Computed properties of TaMoNb4W10 (Amm2)

This crystal was built from TaNb2W5 (I4/mmm) by rearranging the Nb and Ta atoms into a pattern of space group Cmcm, then replacing 50% of the Ta by Mo in an ordered pattern.

Method
r2SCAN: meta-GGA DFT (VASP), gave the structure
PET-OMat-S: machine-learned potential, relaxed for itself

Computing times, on virtual CPUs of a shared AMD EPYC server
Method | k-points | One run
r2SCAN (VASP) | 5×5×5 | not given
r2SCAN (GPAW) | 5×5×5 | 26 min on 8 CPUs
MS2 (VASP) | 5×5×5 | not given
PET-OMat-S | n/a | under 1 s on 1 CPU
One run is the wall time to compute the 16-atom cell from scratch, at fixed geometry with those k-points, plus any analysis of its bands, orbitals and charges, which differs between methods.

The density of states is a broadened average over interpolated bands, and can be 20% or more from the value at the Fermi level itself.

Structure
The crystal is orthorhombic (Amm2). Its primitive cell in POSCAR format:
TaMoNb4W10
1.0
4.5333 4.5333 0
4.5321 -4.5321 0
-2.2667 -2.2667 -6.4093
Nb Mo Ta W
4 1 1 10
Direct
0.2502 0.5 0.5004
0.2499 0 0.4997
0.9999 0 0.9999
0.5009 0.5 0.0018
0.7504 0 0.5008
0.7496 0.5 0.4993
0.999 0.5 0.998
0.5001 0 0.0003
0.1245 0.7516 0.7514
0.6269 0.2484 0.7514
0.3753 0.7516 0.2485
0.8732 0.2484 0.2485
0.6269 0.7516 0.7514
0.1245 0.2484 0.7514
0.8732 0.7516 0.2485
0.3753 0.2484 0.2485

Stability
At 0 K, PET-OMat-S finds no imaginary vibration in a supercell of 64 atoms.

Properties
Formation energy (eV/atom): r2SCAN gives −0.066, PET-OMat-S gives −0.050
Volume per atom (Å³): r2SCAN gives 16.46, PET-OMat-S gives 16.71
Bulk modulus (GPa): PET-OMat-S gives 253
Density of states within 0.4 eV of E_F (states/eV per atom): r2SCAN gives 0.45

It has no band gap in r2SCAN.